Relaxed structures: NiSi2P3

The outermost plane of P on both faces of a (010) film of NiSi2P3 was replaced by As or Sb. The film has 12 atoms in its cell. They relaxed, at the in-plane lattice that an earlier step gave it.

A (010) film of NiSi2P3, about 11 Å thick (on the ordered crystal's own axes), relaxed in PBEsol (VASP):
12
Lattice="5.2835 0 0 0 3.4993 0 0 0 22.1842" pbc="T T F"
P 0.095 0 6.066
Si 4.567 1.75 7.16
Ni 1.079 0 8.14
P 2.514 1.75 8.275
P 5.209 0 10.05
Si 3.741 1.75 10.177
Si 1.099 0 12.007
P 2.567 1.75 12.135
P 5.156 0 13.91
Ni 3.721 1.75 14.044
Si 1.925 0 15.025
P 2.737 1.75 16.118

A (010) film of NiSi2P3, about 11 Å thick (on the ordered crystal's own axes), relaxed in rev-vdW-DF2 (CP2K):
12
Lattice="5.2835 0 0 0 3.4993 0 0 0 22.1842" pbc="T T F"
P 0.103 0 5.988
Si 4.567 1.75 7.09
Ni 1.062 0 8.111
P 2.525 1.75 8.25
P 5.21 0 10.048
Si 3.74 1.75 10.169
Si 1.098 0 12.015
P 2.568 1.75 12.136
P 5.167 0 13.934
Ni 3.703 1.75 14.073
Si 1.925 0 15.094
P 2.745 1.75 16.197

A (010) film of NiSi2P3, about 11 Å thick (on the ordered crystal's own axes), with As for the outermost P, relaxed in PBEsol (VASP):
12
Lattice="5.2835 0 0 0 3.4993 0 0 0 23.077" pbc="T T F"
As 0.114 0 6.357
Si 4.614 1.75 7.678
Ni 1.048 0 8.581
P 2.506 1.75 8.716
P 5.198 0 10.495
Si 3.726 1.75 10.623
Si 1.084 0 12.454
P 2.556 1.75 12.582
P 5.148 0 14.361
Ni 3.69 1.75 14.496
Si 1.972 0 15.399
As 2.756 1.75 16.72

A (010) film of NiSi2P3, about 11 Å thick (on the ordered crystal's own axes), with As for the outermost P, relaxed in rev-vdW-DF2 (CP2K):
12
Lattice="5.2835 0 0 0 3.4993 0 0 0 23.077" pbc="T T F"
As 0.122 0 6.263
Si 4.613 1.75 7.601
Ni 1.031 0 8.545
P 2.518 1.75 8.689
P 5.199 0 10.491
Si 3.724 1.75 10.615
Si 1.082 0 12.462
P 2.557 1.75 12.586
P 5.16 0 14.388
Ni 3.673 1.75 14.532
Si 1.971 0 15.476
As 2.764 1.75 16.814

A (010) film of NiSi2P3, about 11 Å thick (on the ordered crystal's own axes), with Sb for the outermost P, relaxed in PBEsol (VASP):
12
Lattice="5.2835 0 0 0 3.4993 0 0 0 23.077" pbc="T T F"
Sb 0.207 0 6.101
Si 4.691 1.75 7.853
Ni 0.969 0 8.571
P 2.485 1.75 8.701
P 5.166 0 10.499
Si 3.688 1.75 10.62
Si 1.046 0 12.457
P 2.524 1.75 12.578
P 5.127 0 14.376
Ni 3.61 1.75 14.506
Si 2.05 0 15.224
Sb 2.849 1.75 16.976

A (010) film of NiSi2P3, about 11 Å thick (on the ordered crystal's own axes), with Sb for the outermost P, relaxed in rev-vdW-DF2 (CP2K):
12
Lattice="5.2835 0 0 0 3.4993 0 0 0 23.077" pbc="T T F"
Sb 0.211 0 5.991
Si 4.695 1.75 7.774
Ni 0.95 0 8.538
P 2.501 1.75 8.679
P 5.164 0 10.494
Si 3.684 1.75 10.615
Si 1.042 0 12.462
P 2.522 1.75 12.583
P 5.143 0 14.398
Ni 3.592 1.75 14.539
Si 2.053 0 15.303
Sb 2.853 1.75 17.086
